Relaxed structures: TaAu4

In TaAu4, a fraction x of the Ta atoms was replaced by Nb. Every composition used one cell of 10 atoms with 2 of these sites, and the atoms and the lattice relaxed.

TaAu4 (started in I4/mmm), relaxed in LDA (VASP):
{"group": "Fmmm", "cell": {"a": 4.099, "b": 4.103, "c": 19.86}, "sites": [["Au", "8i", 0, 0, 0.1997], ["Au", "8i", 0, 0, 0.4027], ["Ta", "4a", 0, 0, 0]]}

TaAu4 (started in I4/mmm), relaxed in HISS (our DFT code):
{"group": "Fmmm", "cell": {"a": 4.139, "b": 4.142, "c": 20.291}, "sites": [["Au", "8i", 0, 0, 0.1994], ["Au", "8i", 0, 0, 0.4031], ["Ta", "4a", 0, 0, 0]]}

TaNbAu8 (Cmmm), relaxed in LDA (VASP):
{"group": "Cmmm", "cell": {"a": 4.085, "b": 20.002, "c": 4.084}, "sites": [["Au", "4i", 0, 0.1997, 0], ["Au", "4i", 0, 0.4026, 0], ["Au", "4j", 0, 0.0974, 0.5], ["Au", "4j", 0, 0.3002, 0.5], ["Nb", "2a", 0, 0, 0], ["Ta", "2c", 0, 0.5, 0.5]]}

TaNbAu8 (Cmmm), relaxed in HSE06 (our DFT code):
{"group": "Cmmm", "cell": {"a": 4.148, "b": 20.305, "c": 4.148}, "sites": [["Au", "4i", 0, 0.1994, 0], ["Au", "4i", 0, 0.4032, 0], ["Au", "4j", 0, 0.0968, 0.5], ["Au", "4j", 0, 0.3006, 0.5], ["Nb", "2a", 0, 0, 0], ["Ta", "2c", 0, 0.5, 0.5]]}

TaNbAu8 (Cmmm), relaxed in HISS (our DFT code):
{"group": "Cmmm", "cell": {"a": 4.141, "b": 20.293, "c": 4.141}, "sites": [["Au", "4i", 0, 0.1994, 0], ["Au", "4i", 0, 0.403, 0], ["Au", "4j", 0, 0.097, 0.5], ["Au", "4j", 0, 0.3006, 0.5], ["Nb", "2a", 0, 0, 0], ["Ta", "2c", 0, 0.5, 0.5]]}

NbAu4 (Fmmm), relaxed in r2SCAN (our DFT code):
{"group": "Fmmm", "cell": {"a": 4.132, "b": 4.134, "c": 20.505}, "sites": [["Au", "8i", 0, 0, 0.1995], ["Au", "8i", 0, 0, 0.4029], ["Nb", "4a", 0, 0, 0]]}

NbAu4 (Fmmm), relaxed in PBEsol (our DFT code) (doubtful: it relaxed to a cell whose proportions differ from the given one's by over 8%):
{"group": "Fmmm", "cell": {"a": 4.08, "b": 4.083, "c": 20.407}, "sites": [["Au", "8i", 0, 0, 0.1997], ["Au", "8i", 0, 0, 0.4026], ["Nb", "4a", 0, 0, 0]]}
